HfAsI (P-4m2)

This crystal was modelled from HfPCl (P-4m2; itself made from ZrO2 by substitution) by replacing P by As, then replacing Cl by I.

How was it computed?
Structure relaxed by PBE in the program GPAW. Relaxed separately: the machine-learned potential PET-MAD-S 1.6 and PBEsol (VASP).

Computing times, on virtual CPUs of a shared server
Method | k-points | One run
PBE (GPAW) | 8×8×5 | 2.1 min on 2 CPUs
PBEsol (VASP) | 8×8×5 | not given
r2SCAN (VASP) | 8×8×5 | not given
PET-MAD-S 1.6 | n/a | under 1 s on 1 CPU
One run is the wall time to compute the 6-atom cell from scratch, at fixed geometry with those k-points, plus any analysis of its bands, orbitals and charges, which differs between methods.

A machine-learned potential finds that this structure, once disturbed, distorts and gains at least 375 meV per atom. The density of states is a broadened average over interpolated bands, and can be 20% or more from the value at the Fermi level itself. The orbitals' densities at the program's own Fermi level add up to more than the PBE density of states. Two such values in three are over 10% too low, and some by half. The formation energy's elemental references include the I2 molecule.

What does the calculation predict?
Formation energy (eV/atom): PBE gives −0.228, PET-MAD-S 1.6 gives −0.285, PBEsol gives −0.296
Volume per atom (Å³): PBE gives 27.47, PET-MAD-S 1.6 gives 27.87, PBEsol gives 26.09
Density of states at E_F (states/eV per atom): PBE gives 0.13, PBEsol gives 0.16

It has no band gap in PBE, and the states at the Fermi level are mainly Hf d and As p.

What is known of its stability?
At 0 K, PET-MAD-S 1.6 finds it unstable, with imaginary vibration at the zone centre (down to 46i cm⁻¹).

Where are the atoms?
The crystal is tetragonal, P-4m2 (No. 115), with a = 4.828 Å, c = 7.070 Å. Its sites are As 2g (1/2, 0, 0.206); I 2g (0, 1/2, 0.290); Hf 1a (0, 0, 0), 1c (1/2, 1/2, 1/2).